Relaxed structures: MgZn2O3

One point defect at a time was put into MgZn2O3: Mg vacancy (site 1 of 2); Zn vacancy (site 2 of 4). The perfect cell has 24 atoms. Its lattice was held, and the atoms relaxed.

MgZn2O3 (Cm), relaxed in LDA (VASP):
{"group": "Cm", "cell": {"a": 16.681, "b": 3.222, "c": 5.116, "beta": 90.0}, "sites": [["Mg", "2a", 0.2769, 0.5, 0.0033], ["Mg", "2a", 0.4446, 0, 0.0027], ["O", "2a", 0.0557, 0.5, 0.1188], ["O", "2a", 0.111, 0, 0.6204], ["O", "2a", 0.2226, 0, 0.1181], ["O", "2a", 0.2777, 0.5, 0.6196], ["O", "2a", 0.3887, 0.5, 0.1138], ["O", "2a", 0.4442, 0, 0.6186], ["Zn", "2a", 0.0558, 0.5, 0.5016], ["Zn", "2a", 0.1116, 0, 0.0047], ["Zn", "2a", 0.2222, 0, 0.5001], ["Zn", "2a", 0.3889, 0.5, 0.4963]]}

A neutral Mg vacancy (site 1 of 2) in MgZn2O3 (Cm), 24-atom cell, spin-polarized, relaxed in LDA (VASP):
23
Lattice="0 -3.2218 5.1159 0 -3.2218 -5.1159 8.3404 1.6109 0.0001" pbc="T T T"
O 1.816 -3.22 -4.518
Zn 1.845 -3.226 -2.553
Zn 7.409 -3.225 -2.582
Zn 4.62 -1.59 -2.535
O 3.71 -3.225 -2.122
O 0.922 -4.845 -1.968
O 0.936 -1.6 -1.97
O 6.503 -1.607 -1.941
Mg 0.935 -4.841 -0.009
Zn 6.461 -4.824 0.015
Mg 0.949 -1.602 -0.014
Zn 6.478 -1.618 0.023
Mg 3.673 0.003 0.073
O 1.678 -3.223 0.641
O 7.407 -3.229 0.593
O 7.422 0.009 0.583
O 4.724 -4.951 0.695
O 4.729 -1.487 0.686
Zn 1.903 -3.219 2.492
Zn 7.424 -3.22 2.546
Zn 4.616 -1.636 2.568
O 3.709 -3.221 3.224
O 6.494 -1.616 3.17

A neutral Zn vacancy (site 2 of 4) in MgZn2O3 (Cm), 24-atom cell, spin-polarized, relaxed in LDA (VASP):
23
Lattice="0 -3.2218 5.1159 0 -3.2218 -5.1159 8.3404 1.6109 0.0001" pbc="T T T"
O 1.878 -3.206 -4.545
Zn 1.853 -3.221 -2.601
Zn 7.386 -3.22 -2.556
Zn 4.651 -1.617 -2.523
O 0.924 -4.839 -1.967
O 3.709 -3.235 -1.959
O 0.933 -1.606 -1.952
O 6.495 -1.617 -2.024
Mg 0.913 -4.831 0.002
Zn 6.456 -4.827 0.045
Mg 3.726 -3.234 0.006
Mg 0.943 -1.607 0.018
Mg 3.745 0.012 -0.005
O 4.62 -4.831 0.624
O 1.849 -3.233 0.576
O 4.472 -1.613 0.641
O 7.455 -3.362 0.694
O 7.467 0.149 0.673
Zn 1.863 -3.223 2.525
Zn 4.671 -1.609 2.49
Zn 7.391 -3.231 2.584
O 3.72 -3.213 3.148
O 6.486 -1.61 3.199
